Relaxed structures: Zr3C2Sn

In Zr3C2Sn, one Zr atom in 18 (3-fold site) was replaced by Sc, Mo or Hf. All runs used one cell of 36 atoms, in which the atoms and the lattice relaxed.

Zr3C2Sn (P63/mmc), relaxed in r2SCAN+SOC:
{"group": "P6_3/mmc", "cell": {"a": 3.371, "c": 20.031}, "sites": [["C", "4f", "1/3", "2/3", 0.0699], ["Sn", "2b", 0, 0, 0.25], ["Zr", "2a", 0, 0, 0], ["Zr", "4f", "1/3", "2/3", 0.6283]]}

Zr3C2Sn (P63/mmc), relaxed in HSE06:
{"group": "P6_3/mmc", "cell": {"a": 3.354, "c": 19.981}, "sites": [["C", "4f", "1/3", "2/3", 0.5698], ["Sn", "2b", 0, 0, 0.25], ["Zr", "2a", 0, 0, 0], ["Zr", "4f", "1/3", "2/3", 0.1279]]}

Zr3C2Sn (P63/mmc), relaxed in HISS:
{"group": "P6_3/mmc", "cell": {"a": 3.35, "c": 19.93}, "sites": [["C", "4f", "1/3", "2/3", 0.5699], ["Sn", "2b", 0, 0, 0.25], ["Zr", "2a", 0, 0, 0], ["Zr", "4f", "1/3", "2/3", 0.128]]}

Sc substituting for Zr (3-fold site) in Zr3C2Sn (P63/mmc), 1 in 18, relaxed in r2SCAN:
{"group": "P31m", "cell": {"a": 5.838, "c": 20.038}, "sites": [["C", "1a", 0, 0, 0.0694], ["C", "1a", 0, 0, 0.4301], ["C", "2b", "1/3", "2/3", 0.0697], ["C", "2b", "1/3", "2/3", 0.4301], ["C", "3c", 0, 0.3333, 0.5701], ["C", "3c", 0, 0.3367, 0.9296], ["Sc", "1a", 0, 0, 0.872], ["Sn", "3c", 0, 0.6666, 0.2498], ["Sn", "3c", 0, 0.667, 0.7499], ["Zr", "1a", 0, 0, 0.6284], ["Zr", "2b", "1/3", "2/3", 0.6282], ["Zr", "2b", "1/3", "2/3", 0.8727], ["Zr", "3c", 0, 0.3333, 0.3717], ["Zr", "3c", 0, 0.3335, 0.1283], ["Zr", "3c", 0, 0.6667, 0.4999], ["Zr", "3c", 0, 0.6682, 0.0002]]}

Sc substituting for Zr (3-fold site) in Zr3C2Sn (P63/mmc), 1 in 18, relaxed in PBEsol:
{"group": "P31m", "cell": {"a": 5.783, "c": 19.892}, "sites": [["C", "1a", 0, 0, 0.5696], ["C", "1a", 0, 0, 0.9309], ["C", "2b", "1/3", "2/3", 0.5696], ["C", "2b", "1/3", "2/3", 0.9306], ["C", "3c", 0, 0.6639, 0.0701], ["C", "3c", 0, 0.6667, 0.4302], ["Sc", "1a", 0, 0, 0.1279], ["Sn", "3c", 0, 0.3328, 0.25], ["Sn", "3c", 0, 0.3334, 0.7502], ["Zr", "1a", 0, 0, 0.3716], ["Zr", "2b", "1/3", "2/3", 0.1273], ["Zr", "2b", "1/3", "2/3", 0.3718], ["Zr", "3c", 0, 0.332, 0], ["Zr", "3c", 0, 0.3334, 0.5001], ["Zr", "3c", 0, 0.6666, 0.8718], ["Zr", "3c", 0, 0.6667, 0.6282]]}

Sc substituting for Zr (3-fold site) in Zr3C2Sn (P63/mmc), 1 in 18, relaxed in r2SCAN+SOC:
{"group": "P31m", "cell": {"a": 5.839, "c": 20.029}, "sites": [["C", "1a", 0, 0, 0.0694], ["C", "1a", 0, 0, 0.4301], ["C", "2b", "1/3", "2/3", 0.0697], ["C", "2b", "1/3", "2/3", 0.4301], ["C", "3c", 0, 0.3333, 0.5702], ["C", "3c", 0, 0.3367, 0.9296], ["Sc", "1a", 0, 0, 0.8719], ["Sn", "3c", 0, 0.6666, 0.2498], ["Sn", "3c", 0, 0.667, 0.7499], ["Zr", "1a", 0, 0, 0.6284], ["Zr", "2b", "1/3", "2/3", 0.6282], ["Zr", "2b", "1/3", "2/3", 0.8727], ["Zr", "3c", 0, 0.3333, 0.3717], ["Zr", "3c", 0, 0.3335, 0.1283], ["Zr", "3c", 0, 0.6667, 0.4999], ["Zr", "3c", 0, 0.6682, 0.0001]]}

Sc substituting for Zr (3-fold site) in Zr3C2Sn (P63/mmc), 1 in 18, relaxed in HSE06:
{"group": "P31m", "cell": {"a": 5.811, "c": 19.977}, "sites": [["C", "1a", 0, 0, 0.5697], ["C", "1a", 0, 0, 0.9308], ["C", "2b", "1/3", "2/3", 0.5697], ["C", "2b", "1/3", "2/3", 0.9305], ["C", "3c", 0, 0.6633, 0.0703], ["C", "3c", 0, 0.6667, 0.43], ["Sc", "1a", 0, 0, 0.1277], ["Sn", "3c", 0, 0.3333, 0.2503], ["Sn", "3c", 0, 0.3336, 0.7502], ["Zr", "1a", 0, 0, 0.3719], ["Zr", "2b", "1/3", "2/3", 0.1269], ["Zr", "2b", "1/3", "2/3", 0.3722], ["Zr", "3c", 0, 0.3319, 0.9997], ["Zr", "3c", 0, 0.3333, 0.5001], ["Zr", "3c", 0, 0.6666, 0.872], ["Zr", "3c", 0, 0.6667, 0.6279]]}

Sc substituting for Zr (3-fold site) in Zr3C2Sn (P63/mmc), 1 in 18, relaxed in HISS:
{"group": "P31m", "cell": {"a": 5.804, "c": 19.93}, "sites": [["C", "1a", 0, 0, 0.0693], ["C", "1a", 0, 0, 0.4301], ["C", "2b", "1/3", "2/3", 0.0696], ["C", "2b", "1/3", "2/3", 0.4301], ["C", "3c", 0, 0.3333, 0.5702], ["C", "3c", 0, 0.3369, 0.9295], ["Sc", "1a", 0, 0, 0.8722], ["Sn", "3c", 0, 0.6664, 0.2498], ["Sn", "3c", 0, 0.6667, 0.7497], ["Zr", "1a", 0, 0, 0.6281], ["Zr", "2b", "1/3", "2/3", 0.6279], ["Zr", "2b", "1/3", "2/3", 0.873], ["Zr", "3c", 0, 0.3333, 0.3719], ["Zr", "3c", 0, 0.3334, 0.1282], ["Zr", "3c", 0, 0.6667, 0.4998], ["Zr", "3c", 0, 0.6681, 0.0004]]}

Mo substituting for Zr (3-fold site) in Zr3C2Sn (P63/mmc), 1 in 18, relaxed in r2SCAN:
{"group": "P31m", "cell": {"a": 5.817, "c": 19.903}, "sites": [["C", "1a", 0, 0, 0.569], ["C", "1a", 0, 0, 0.9319], ["C", "2b", "1/3", "2/3", 0.5691], ["C", "2b", "1/3", "2/3", 0.9316], ["C", "3c", 0, 0.6652, 0.4282], ["C", "3c", 0, 0.6731, 0.0724], ["Mo", "1a", 0, 0, 0.1232], ["Sn", "3c", 0, 0.3185, 0.247], ["Sn", "3c", 0, 0.3335, 0.7507], ["Zr", "1a", 0, 0, 0.3699], ["Zr", "2b", "1/3", "2/3", 0.1317], ["Zr", "2b", "1/3", "2/3", 0.3685], ["Zr", "3c", 0, 0.3334, 0.4986], ["Zr", "3c", 0, 0.3351, 0.0031], ["Zr", "3c", 0, 0.6666, 0.8733], ["Zr", "3c", 0, 0.6668, 0.6282]]}

Mo substituting for Zr (3-fold site) in Zr3C2Sn (P63/mmc), 1 in 18, relaxed in PBEsol:
{"group": "P31m", "cell": {"a": 5.761, "c": 19.769}, "sites": [["C", "1a", 0, 0, 0.0677], ["C", "1a", 0, 0, 0.4313], ["C", "2b", "1/3", "2/3", 0.068], ["C", "2b", "1/3", "2/3", 0.4312], ["C", "3c", 0, 0.3259, 0.9278], ["C", "3c", 0, 0.3346, 0.5715], ["Mo", "1a", 0, 0, 0.8768], ["Sn", "3c", 0, 0.6665, 0.2493], ["Sn", "3c", 0, 0.6799, 0.7529], ["Zr", "1a", 0, 0, 0.6301], ["Zr", "2b", "1/3", "2/3", 0.6314], ["Zr", "2b", "1/3", "2/3", 0.8684], ["Zr", "3c", 0, 0.3332, 0.3719], ["Zr", "3c", 0, 0.3333, 0.1267], ["Zr", "3c", 0, 0.6646, 0.9971], ["Zr", "3c", 0, 0.6666, 0.5014]]}

Mo substituting for Zr (3-fold site) in Zr3C2Sn (P63/mmc), 1 in 18, relaxed in r2SCAN+SOC:
{"group": "P31m", "cell": {"a": 5.818, "c": 19.892}, "sites": [["C", "1a", 0, 0, 0.0681], ["C", "1a", 0, 0, 0.431], ["C", "2b", "1/3", "2/3", 0.0684], ["C", "2b", "1/3", "2/3", 0.4309], ["C", "3c", 0, 0.3269, 0.9275], ["C", "3c", 0, 0.3348, 0.5719], ["Mo", "1a", 0, 0, 0.8768], ["Sn", "3c", 0, 0.6665, 0.2493], ["Sn", "3c", 0, 0.6821, 0.753], ["Zr", "1a", 0, 0, 0.6302], ["Zr", "2b", "1/3", "2/3", 0.6316], ["Zr", "2b", "1/3", "2/3", 0.8682], ["Zr", "3c", 0, 0.3332, 0.3718], ["Zr", "3c", 0, 0.3334, 0.1267], ["Zr", "3c", 0, 0.6649, 0.9968], ["Zr", "3c", 0, 0.6666, 0.5015]]}

Mo substituting for Zr (3-fold site) in Zr3C2Sn (P63/mmc), 1 in 18, relaxed in HSE06:
{"group": "P31m", "cell": {"a": 5.789, "c": 19.833}, "sites": [["C", "1a", 0, 0, 0.5688], ["C", "1a", 0, 0, 0.932], ["C", "2b", "1/3", "2/3", 0.5689], ["C", "2b", "1/3", "2/3", 0.9317], ["C", "3c", 0, 0.6653, 0.4282], ["C", "3c", 0, 0.6732, 0.0722], ["Mo", "1a", 0, 0, 0.1229], ["Sn", "3c", 0, 0.3191, 0.2469], ["Sn", "3c", 0, 0.3334, 0.7507], ["Zr", "1a", 0, 0, 0.37], ["Zr", "2b", "1/3", "2/3", 0.1315], ["Zr", "2b", "1/3", "2/3", 0.3687], ["Zr", "3c", 0, 0.3333, 0.4985], ["Zr", "3c", 0, 0.3354, 0.0034], ["Zr", "3c", 0, 0.6665, 0.8738], ["Zr", "3c", 0, 0.6668, 0.6278]]}

Mo substituting for Zr (3-fold site) in Zr3C2Sn (P63/mmc), 1 in 18, relaxed in HISS:
{"group": "P31m", "cell": {"a": 5.78, "c": 19.782}, "sites": [["C", "1a", 0, 0, 0.0682], ["C", "1a", 0, 0, 0.431], ["C", "2b", "1/3", "2/3", 0.0686], ["C", "2b", "1/3", "2/3", 0.4309], ["C", "3c", 0, 0.3276, 0.9278], ["C", "3c", 0, 0.3348, 0.5719], ["Mo", "1a", 0, 0, 0.8769], ["Sn", "3c", 0, 0.6667, 0.2493], ["Sn", "3c", 0, 0.6818, 0.7532], ["Zr", "1a", 0, 0, 0.6301], ["Zr", "2b", "1/3", "2/3", 0.6314], ["Zr", "2b", "1/3", "2/3", 0.8684], ["Zr", "3c", 0, 0.3331, 0.372], ["Zr", "3c", 0, 0.3336, 0.1263], ["Zr", "3c", 0, 0.6648, 0.9964], ["Zr", "3c", 0, 0.6666, 0.5015]]}

Hf substituting for Zr (3-fold site) in Zr3C2Sn (P63/mmc), 1 in 18, relaxed in r2SCAN:
{"group": "P31m", "cell": {"a": 5.834, "c": 20.019}, "sites": [["C", "1a", 0, 0, 0.0696], ["C", "1a", 0, 0, 0.4303], ["C", "2b", "1/3", "2/3", 0.0694], ["C", "2b", "1/3", "2/3", 0.4303], ["C", "3c", 0, 0.3308, 0.9293], ["C", "3c", 0, 0.3336, 0.5703], ["Hf", "1a", 0, 0, 0.8727], ["Sn", "3c", 0, 0.6666, 0.2499], ["Sn", "3c", 0, 0.6699, 0.7505], ["Zr", "1a", 0, 0, 0.6284], ["Zr", "2b", "1/3", "2/3", 0.6288], ["Zr", "2b", "1/3", "2/3", 0.8713], ["Zr", "3c", 0, 0.3332, 0.128], ["Zr", "3c", 0, 0.3333, 0.3718], ["Zr", "3c", 0, 0.6662, 0.9997], ["Zr", "3c", 0, 0.6666, 0.5003]]}

Hf substituting for Zr (3-fold site) in Zr3C2Sn (P63/mmc), 1 in 18, relaxed in PBEsol:
{"group": "P31m", "cell": {"a": 5.779, "c": 19.878}, "sites": [["C", "1a", 0, 0, 0.0693], ["C", "1a", 0, 0, 0.4306], ["C", "2b", "1/3", "2/3", 0.0692], ["C", "2b", "1/3", "2/3", 0.4306], ["C", "3c", 0, 0.3312, 0.9297], ["C", "3c", 0, 0.3336, 0.5699], ["Hf", "1a", 0, 0, 0.8726], ["Sn", "3c", 0, 0.6666, 0.2499], ["Sn", "3c", 0, 0.6692, 0.7504], ["Zr", "1a", 0, 0, 0.6284], ["Zr", "2b", "1/3", "2/3", 0.6287], ["Zr", "2b", "1/3", "2/3", 0.8714], ["Zr", "3c", 0, 0.3332, 0.128], ["Zr", "3c", 0, 0.3333, 0.3719], ["Zr", "3c", 0, 0.6662, 0.9997], ["Zr", "3c", 0, 0.6666, 0.5002]]}

Hf substituting for Zr (3-fold site) in Zr3C2Sn (P63/mmc), 1 in 18, relaxed in r2SCAN+SOC:
{"group": "P31m", "cell": {"a": 5.834, "c": 20.01}, "sites": [["C", "1a", 0, 0, 0.5698], ["C", "1a", 0, 0, 0.9304], ["C", "2b", "1/3", "2/3", 0.5697], ["C", "2b", "1/3", "2/3", 0.9305], ["C", "3c", 0, 0.6664, 0.4297], ["C", "3c", 0, 0.6693, 0.0708], ["Hf", "1a", 0, 0, 0.1273], ["Sn", "3c", 0, 0.3299, 0.2495], ["Sn", "3c", 0, 0.3334, 0.7501], ["Zr", "1a", 0, 0, 0.3715], ["Zr", "2b", "1/3", "2/3", 0.1288], ["Zr", "2b", "1/3", "2/3", 0.3712], ["Zr", "3c", 0, 0.3334, 0.4997], ["Zr", "3c", 0, 0.3338, 0.0003], ["Zr", "3c", 0, 0.6667, 0.6282], ["Zr", "3c", 0, 0.6668, 0.872]]}

Hf substituting for Zr (3-fold site) in Zr3C2Sn (P63/mmc), 1 in 18, relaxed in HSE06:
{"group": "P31m", "cell": {"a": 5.807, "c": 19.965}, "sites": [["C", "1a", 0, 0, 0.0695], ["C", "1a", 0, 0, 0.4304], ["C", "2b", "1/3", "2/3", 0.0694], ["C", "2b", "1/3", "2/3", 0.4304], ["C", "3c", 0, 0.3316, 0.9297], ["C", "3c", 0, 0.3335, 0.57], ["Hf", "1a", 0, 0, 0.8727], ["Sn", "3c", 0, 0.6666, 0.2499], ["Sn", "3c", 0, 0.6687, 0.7503], ["Zr", "1a", 0, 0, 0.6281], ["Zr", "2b", "1/3", "2/3", 0.6283], ["Zr", "2b", "1/3", "2/3", 0.8718], ["Zr", "3c", 0, 0.3332, 0.1278], ["Zr", "3c", 0, 0.3333, 0.3721], ["Zr", "3c", 0, 0.6663, 0.9998], ["Zr", "3c", 0, 0.6666, 0.5002]]}

Hf substituting for Zr (3-fold site) in Zr3C2Sn (P63/mmc), 1 in 18, relaxed in HISS:
{"group": "P31m", "cell": {"a": 5.799, "c": 19.913}, "sites": [["C", "1a", 0, 0, 0.0697], ["C", "1a", 0, 0, 0.4302], ["C", "2b", "1/3", "2/3", 0.0695], ["C", "2b", "1/3", "2/3", 0.4302], ["C", "3c", 0, 0.3315, 0.9295], ["C", "3c", 0, 0.3335, 0.5702], ["Hf", "1a", 0, 0, 0.8727], ["Sn", "3c", 0, 0.6666, 0.2499], ["Sn", "3c", 0, 0.669, 0.7504], ["Zr", "1a", 0, 0, 0.6282], ["Zr", "2b", "1/3", "2/3", 0.6284], ["Zr", "2b", "1/3", "2/3", 0.8716], ["Zr", "3c", 0, 0.3332, 0.1279], ["Zr", "3c", 0, "1/3", 0.372], ["Zr", "3c", 0, 0.6663, 0.9998], ["Zr", "3c", 0, 0.6666, 0.5002]]}
